Relaxed structures: W

In pure W, a fraction x of the W atoms was replaced by Au. Every composition used one cell of 4 atoms, and the atoms and the lattice relaxed.

W3Au (Fm-3m), unstable to distortion according to a learned potential, relaxed in PBEsol (GPAW):
{"group": "Fm-3m", "cell": {"a": 6.366}, "sites": [["Au", "4a", 0, 0, 0], ["W", "4b", 0, 0, 0.5], ["W", "8c", 0.25, 0.25, 0.25]]}
